Relaxed structures: TiGa3

In TiGa3, every Ga atom was replaced by Al, Zn or Ge. Each began in the structure of TiGa3, and the atoms and the lattice relaxed within its symmetry.

TiGa3 (I4/mmm), relaxed in rev-vdW-DF2 (VASP):
{"group": "I4/mmm", "cell": {"a": 3.772, "c": 8.772}, "sites": [["Ga", "2b", 0, 0, 0.5], ["Ga", "4d", 0, 0.5, 0.25], ["Ti", "2a", 0, 0, 0]]}

TiAl3 (I4/mmm), relaxed in rev-vdW-DF2 (VASP):
{"group": "I4/mmm", "cell": {"a": 3.832, "c": 8.595}, "sites": [["Al", "2b", 0, 0, 0.5], ["Al", "4d", 0, 0.5, 0.25], ["Ti", "2a", 0, 0, 0]]}

TiZn3 (Fm-3m), relaxed in PBEsol (our DFT code) (doubtful):
{"group": "Fm-3m", "cell": {"a": 6.094}, "sites": [["Ti", "4a", 0, 0, 0], ["Zn", "4b", 0, 0, 0.5], ["Zn", "8c", 0.25, 0.25, 0.25]]}

TiZn3 (Fm-3m), relaxed in rev-vdW-DF2 (VASP):
{"group": "Fm-3m", "cell": {"a": 6.157}, "sites": [["Ti", "4a", 0, 0, 0], ["Zn", "4b", 0, 0, 0.5], ["Zn", "8c", 0.25, 0.25, 0.25]]}

TiZn3 (Fm-3m), relaxed in r2SCAN (our DFT code):
{"group": "Fm-3m", "cell": {"a": 6.128}, "sites": [["Ti", "4a", 0, 0, 0], ["Zn", "4b", 0, 0, 0.5], ["Zn", "8c", 0.25, 0.25, 0.25]]}

TiGe3 (I4/mmm), unstable to distortion according to a learned potential, relaxed in rev-vdW-DF2 (VASP):
{"group": "I4/mmm", "cell": {"a": 3.857, "c": 9.303}, "sites": [["Ge", "2b", 0, 0, 0.5], ["Ge", "4d", 0, 0.5, 0.25], ["Ti", "2a", 0, 0, 0]]}

TiGe3 (I4/mmm), unstable to distortion according to a learned potential, relaxed in r2SCAN (our DFT code):
{"group": "I4/mmm", "cell": {"a": 3.814, "c": 9.292}, "sites": [["Ge", "2b", 0, 0, 0.5], ["Ge", "4d", 0, 0.5, 0.25], ["Ti", "2a", 0, 0, 0]]}

TiGe3 (I4/mmm), held on the lattice of TiGa3, relaxed in rev-vdW-DF2 (VASP):
{"group": "I4/mmm", "cell": {"a": 3.772, "c": 8.771}, "sites": [["Ge", "2b", 0, 0, 0.5], ["Ge", "4d", 0, 0.5, 0.25], ["Ti", "2a", 0, 0, 0]]}

TiGe3 (I4/mmm), held on the lattice of TiGa3, relaxed in r2SCAN (our DFT code):
{"group": "I4/mmm", "cell": {"a": 3.761, "c": 8.735}, "sites": [["Ge", "2b", 0, 0, 0.5], ["Ge", "4d", 0, 0.5, 0.25], ["Ti", "2a", 0, 0, 0]]}
